Tetragonal Au6Pd from first principles

This crystal was derived from Au6Ag (P4/mmm) by replacing Ag by Pd.

Method
The geometry is from r2SCAN (500 eV cutoff) under symmetry constraints. Values from the hybrid HSE06 and PBEsol follow a separate relaxation.

Computing times, on virtual CPUs of a shared AMD EPYC server
Method | k-points | One run
r2SCAN | 9×9×5 | 51 s on 1 CPU
PBEsol | 9×9×5 | 22 s on 1 CPU
r2SCAN+rVV10 | 9×9×5 | 24 s on 1 CPU
HISS+SOC | 7×7×4 | 76 s on 16 CPUs
HSE06 | 7×7×4 | 37 s on 4 CPUs
One run is the wall time to compute the 7-atom cell from scratch, at fixed geometry with those k-points, plus any analysis of its bands, orbitals and charges, which differs between methods.

The resistivity is only the part that phonons cause in a perfect, ordered crystal, by the Boltzmann equation with harmonic phonons and no thermal expansion. In tests, half of 74 compounds measured 1.1 to 2 times r2SCAN's value, or 1.2 to 2.1 times PBEsol's, in part from their defects. A quarter measured more, carbides often several times as much, and a few about a third less than was computed. Spin-orbit coupling is left out, and can matter with Au: in tests with Ta, W, Re, Ir and Pt, leaving it out put the resistivity 4 to 36% low. The mean over directions is the inverse of the mean conductivity, and is near a polycrystal's value. HSE06 tends to make a metal's bands too wide and its moments too large, so a GGA is often nearer to measurement. The density of states is a broadened average over interpolated bands, and can be 20% or more from the value at the Fermi level itself.

Properties
Formation energy (eV/atom): r2SCAN gives −0.009, HSE06 gives 0.002, PBEsol gives 0.028
Volume per atom (Å³): r2SCAN gives 18.45, HSE06 gives 18.57, PBEsol gives 17.94
Resistivity from phonons at 300 K (mean over directions), in μΩ cm: r2SCAN gives 4.00, PBEsol gives 3.68
Bulk modulus (GPa): HSE06 gives 129, PBEsol gives 155
Density of states at E_F (states/eV per atom): r2SCAN gives 0.28, HSE06 gives 0.23, PBEsol gives 0.31

It has no band gap in r2SCAN. It has none in HISS+SOC or HSE06 either.

Stability
At 0 K, r2SCAN finds no imaginary vibration in a supercell of 126 atoms.

Structure
The crystal is tetragonal (P4/mmm). Its primitive cell in POSCAR format:
Au6Pd
1.0
4.0036 0 0
0 4.0036 0
0 0 8.0574
Pd Au
1 6
Direct
0 0 0
0 0 0.5
0.5 0.5 0
0 0.5 0.258
0 0.5 0.742
0.5 0 0.258
0.5 0 0.742